Relaxed structures: NiS

Biaxial strain was applied to NiS in the (11-20) plane. Positive strain is tensile. The atoms and the rest of the lattice relaxed, so that the only stress is the imposed one.

NiS (P63/mmc), -1.2% biaxial strain in the (11-20) plane, relaxed in PBEsol (VASP):
{"group": "Cmcm", "cell": {"a": 3.46, "b": 5.828, "c": 5.017}, "sites": [["Ni", "4a", 0, 0, 0], ["S", "4c", 0, 0.3339, 0.25]]}

NiS (P63/mmc), +1.2% biaxial strain in the (11-20) plane, relaxed in PBEsol (VASP):
{"group": "Cmcm", "cell": {"a": 3.352, "b": 5.969, "c": 5.139}, "sites": [["Ni", "4a", 0, 0, 0], ["S", "4c", 0, 0.3332, 0.75]]}

NiS (P63/mmc), +2.4% biaxial strain in the (11-20) plane, relaxed in PBEsol (VASP):
{"group": "Cmcm", "cell": {"a": 3.301, "b": 6.04, "c": 5.2}, "sites": [["Ni", "4a", 0, 0, 0], ["S", "4c", 0, 0.3335, 0.75]]}

NiS (P63/mmc), +2.4% biaxial strain in the (11-20) plane, other dimensions held, relaxed in PBEsol (VASP):
{"group": "Cmcm", "cell": {"a": 3.406, "b": 6.04, "c": 5.2}, "sites": [["Ni", "4a", 0, 0, 0], ["S", "4c", 0, 0.334, 0.75]]}
